Relaxed structures: MoTaS4

In MoTaS4, one S atom in 16 (next to 3 Ta) was replaced by As or Sb. All runs used one cell of 24 atoms, in which the atoms and the lattice relaxed.

Sb substituting for S (next to 3 Ta) in MoTaS4 (P-6m2), 1 in 16, relaxed in PBE+D3(BJ) (GPAW):
{"group": "P3m1", "cell": {"a": 6.394, "c": 12.41}, "sites": [["Mo", "1a", 0, 0, 0.5053], ["Mo", "3d", 0.5004, 0.0009, 0.5058], ["S", "1a", 0, 0, 0.8569], ["S", "1c", "2/3", "1/3", 0.3797], ["S", "1c", "2/3", "1/3", 0.6307], ["S", "3d", 0.0028, 0.5014, 0.8617], ["S", "3d", 0.1665, 0.333, 0.6305], ["S", "3d", 0.1674, 0.3348, 0.3808], ["S", "3d", 0.5009, 0.0018, 0.1223], ["Sb", "1a", 0, 0, 0.1716], ["Ta", "1c", "2/3", "1/3", 0.9924], ["Ta", "3d", 0.1634, 0.3268, 0.9869]]}
